Relaxed structures: TiWGe

Hydrostatic pressure was applied to TiWGe. The atoms and the lattice relaxed at each pressure.

TiWGe (P-62m), relaxed in PBE (VASP):
{"group": "P-62m", "cell": {"a": 7.074, "c": 3.306}, "sites": [["Ge", "1b", 0, 0, 0.5], ["Ge", "2c", "1/3", "2/3", 0], ["Ti", "3g", 0, 0.3851, 0.5], ["W", "3f", 0, 0.7333, 0]]}

TiWGe (P-62m), at 3 GPa, relaxed in r2SCAN (VASP):
{"group": "P-62m", "cell": {"a": 7.0, "c": 3.283}, "sites": [["Ge", "1b", 0, 0, 0.5], ["Ge", "2c", "1/3", "2/3", 0], ["Ti", "3g", 0, 0.3857, 0.5], ["W", "3f", 0, 0.7335, 0]]}

TiWGe (P-62m), at 3 GPa, relaxed in PBEsol (GPAW):
{"group": "P-62m", "cell": {"a": 6.982, "c": 3.247}, "sites": [["Ge", "1b", 0, 0, 0.5], ["Ge", "2c", "1/3", "2/3", 0], ["Ti", "3g", 0, 0.3878, 0.5], ["W", "3f", 0, 0.7323, 0]]}

TiWGe (P-62m), at 3 GPa, relaxed in PBE (VASP):
{"group": "P-62m", "cell": {"a": 7.043, "c": 3.283}, "sites": [["Ge", "1b", 0, 0, 0.5], ["Ge", "2c", "1/3", "2/3", 0], ["Ti", "3g", 0, 0.3861, 0.5], ["W", "3f", 0, 0.7327, 0]]}

TiWGe (P-62m), at 6 GPa, relaxed in r2SCAN (VASP):
{"group": "P-62m", "cell": {"a": 6.973, "c": 3.262}, "sites": [["Ge", "1b", 0, 0, 0.5], ["Ge", "2c", "1/3", "2/3", 0], ["Ti", "3g", 0, 0.3864, 0.5], ["W", "3f", 0, 0.7331, 0]]}

TiWGe (P-62m), at 6 GPa, relaxed in PBEsol (GPAW):
{"group": "P-62m", "cell": {"a": 6.956, "c": 3.226}, "sites": [["Ge", "1b", 0, 0, 0.5], ["Ge", "2c", "1/3", "2/3", 0], ["Ti", "3g", 0, 0.3883, 0.5], ["W", "3f", 0, 0.7319, 0]]}

TiWGe (P-62m), at 6 GPa, relaxed in PBE (VASP):
{"group": "P-62m", "cell": {"a": 7.015, "c": 3.261}, "sites": [["Ge", "1b", 0, 0, 0.5], ["Ge", "2c", "1/3", "2/3", 0], ["Ti", "3g", 0, 0.3868, 0.5], ["W", "3f", 0, 0.7322, 0]]}

TiWGe (P-62m), at 12 GPa, relaxed in r2SCAN (VASP):
{"group": "P-62m", "cell": {"a": 6.925, "c": 3.223}, "sites": [["Ge", "1b", 0, 0, 0.5], ["Ge", "2c", "1/3", "2/3", 0], ["Ti", "3g", 0, 0.3874, 0.5], ["W", "3f", 0, 0.7322, 0]]}

TiWGe (P-62m), at 12 GPa, relaxed in PBEsol (GPAW):
{"group": "P-62m", "cell": {"a": 6.908, "c": 3.189}, "sites": [["Ge", "1b", 0, 0, 0.5], ["Ge", "2c", "1/3", "2/3", 0], ["Ti", "3g", 0, 0.3891, 0.5], ["W", "3f", 0, 0.7311, 0]]}

TiWGe (P-62m), at 12 GPa, relaxed in PBE (VASP):
{"group": "P-62m", "cell": {"a": 6.964, "c": 3.221}, "sites": [["Ge", "1b", 0, 0, 0.5], ["Ge", "2c", "1/3", "2/3", 0], ["Ti", "3g", 0, 0.3879, 0.5], ["W", "3f", 0, 0.7313, 0]]}
